Trigonal CaGeF6 from first principles

CaGeF6 was derived from SrGeF6 (R-3; itself a constructed crystal) by replacing Sr by Ca, then relaxing it anew from a structure of space group R-3m.

How was it computed?
The geometry is from r2SCAN (our DFT code, 500 eV cutoff) under symmetry constraints. Single-point runs followed with the hybrid HSE06 (VASP). Values from PBEsol (our DFT code) follow a separate relaxation.

Computing times, on virtual CPUs of a shared AMD EPYC server
Method | k-points | One run
r2SCAN (our DFT code) | 6×6×6 | 20 s on 1 CPU
PBEsol (our DFT code) | 6×6×6 | 11 s on 1 CPU
r2SCAN (our DFT code, second run) | 6×6×6 | 10 s on 1 CPU
PBE0 (our DFT code) | 3×3×3 | 20 s on 1 CPU
HSE06 (VASP) | 3×3×3 | not given
RPA@r2SCAN (VASP) | n/a | not given
HSE06+BSE (VASP) | 4×4×4 | not given
One run is the wall time to compute the 8-atom cell from scratch, at fixed geometry with those k-points, plus any analysis of its bands, orbitals and charges, which differs between methods. The time of a method with +BSE in its name includes its semilocal bands and screening, but not the run whose gap it borrows. The RPA's time for a cell covers about twenty starts of its program, on the primitive cell and several k-meshes, which count as one run.

A machine-learned potential finds that this structure, once disturbed, distorts and gains at least 83 meV per atom.

What does the calculation predict?
Band gap (eV): r2SCAN gives 6.69, HSE06 gives 8.18, PBEsol gives 5.47
Formation energy (eV/atom): r2SCAN gives −3.241, PBEsol gives −2.992
Volume per atom (Å³): r2SCAN gives 11.51, PBEsol gives 11.62
Harmonic-mean electron mass (m_e): r2SCAN gives 0.584, PBEsol gives 0.575
Harmonic-mean hole mass (m_e): r2SCAN gives 2.57, PBEsol gives 2.62

In r2SCAN the gap is direct; the valence edge is mainly F p. Excitons were added by the Bethe-Salpeter equation (HSE06+BSE, in VASP), on PBEsol bands moved rigidly to the gap of HSE06. In tests, such excitons' binding energies lay up to 35% above those of published calculations. The ions are held still. In a polar crystal their screening weakens the real binding, at times severalfold if it is well under 1 eV. The equation's k-mesh and limited bands can put its refractive index 5% off, or 10% near the absorption edge. HSE06's gap is often 1 to 3 eV too narrow in a wide-gap crystal, and about 1 eV in a thin film, which puts the excitons too low by as much, and an index up to 15% too high. In HSE06+BSE, the lowest direct exciton's binding energy is 1.94 eV and the mean refractive index at 589 nm is 1.57. The binding energy counts from the smallest direct gap, and that exciton is dark or weak.

What has been measured?
A sample of this composition has been made, with a cell that fits R-3 (Schäfer et al., 2022).

What is known of its stability?
At 0 K, r2SCAN finds it unstable, with imaginary vibration at the zone centre (down to 54i cm⁻¹). In r2SCAN another structure, of space group R-3, lies 60 meV/atom lower. The RPA's numerical error is about 5 meV per atom in a crystal with a clear gap and 15 in one without, or at times three times that, so it doesn't resolve smaller differences. In RPA@r2SCAN (VASP), at the r2SCAN geometry, this crystal's formation energy from the elements is −3.167 eV/atom, and another structure, of space group R-3, lies 66 meV/atom lower.

Where are the atoms?
data_CaGeF6
_symmetry_space_group_name_H-M 'R-3m'
_symmetry_Int_Tables_number 166
_cell_length_a 6.937
_cell_length_b 6.937
_cell_length_c 6.628
_cell_angle_alpha 90
_cell_angle_beta 90
_cell_angle_gamma 120
loop_
_atom_site_label
_atom_site_fract_x
_atom_site_fract_y
_atom_site_fract_z
F1 0.2147 0.4294 0.0019
Ge1 0 0 0.5
Ca1 0 0 0